Relaxed structures: GaAs

Films of GaAs with (110) faces were cut to different thicknesses. Each has the bulk's composition, and bare surfaces. The in-plane lattice was held at the bulk's, and all atoms relaxed.

The (110) surface of GaAs (F-43m), 4.0 Å film, relaxed in r2SCAN (VASP):
4
Lattice="5.6673 0 0 0 4.0074 0 0 0 15.0016" pbc="T T F"
As 4.04 0 6.262
Ga 3.044 2.004 7.211
Ga 0.21 0 7.791
As 1.207 2.004 8.74

The (110) surface of GaAs (F-43m), 10.0 Å film, relaxed in r2SCAN (VASP):
10
Lattice="5.6673 0 0 0 4.0074 0 0 0 21.0062" pbc="T T F"
As 4.317 0 6.264
Ga 3.129 2.004 6.932
Ga 5.528 0 8.425
As 1.288 2.004 8.502
As 4.167 0 10.503
Ga 2.729 2.004 10.503
As 1.288 2.004 12.505
Ga 5.528 0 12.581
Ga 3.129 2.004 14.074
As 4.317 0 14.742

The (110) surface of GaAs (F-43m), 16.0 Å film, relaxed in r2SCAN (VASP):
16
Lattice="5.6673 0 0 0 4.0074 0 0 0 27.0109" pbc="T T F"
As 4.351 0 6.25
Ga 3.167 2.004 6.931
Ga 5.575 0 8.402
As 1.332 2.004 8.511
As 4.196 0 10.467
Ga 2.769 2.004 10.526
Ga 5.599 0 12.481
As 1.349 2.004 12.521
As 4.182 0 14.49
Ga 2.765 2.004 14.53
Ga 5.602 0 16.485
As 1.362 2.004 16.543
As 4.165 0 18.5
Ga 2.741 2.004 18.609
Ga 0.334 0 20.08
As 1.517 2.004 20.761

The (110) surface of GaAs (F-43m), 22.0 Å film, relaxed in r2SCAN (VASP):
22
Lattice="5.6673 0 0 0 4.0074 0 0 0 33.0156" pbc="T T F"
As 4.364 0 6.256
Ga 3.179 2.004 6.936
Ga 5.589 0 8.407
As 1.345 2.004 8.514
As 4.214 0 10.474
Ga 2.788 2.004 10.522
Ga 5.618 0 12.49
As 1.367 2.004 12.514
As 4.207 0 14.502
Ga 2.792 2.004 14.51
Ga 5.624 0 16.508
As 1.372 2.004 16.508
As 4.207 0 18.514
Ga 2.792 2.004 18.505
Ga 5.618 0 20.526
As 1.367 2.004 20.501
As 4.214 0 22.541
Ga 2.788 2.004 22.493
As 1.345 2.004 24.502
Ga 5.589 0 24.609
Ga 3.179 2.004 26.08
As 4.364 0 26.76
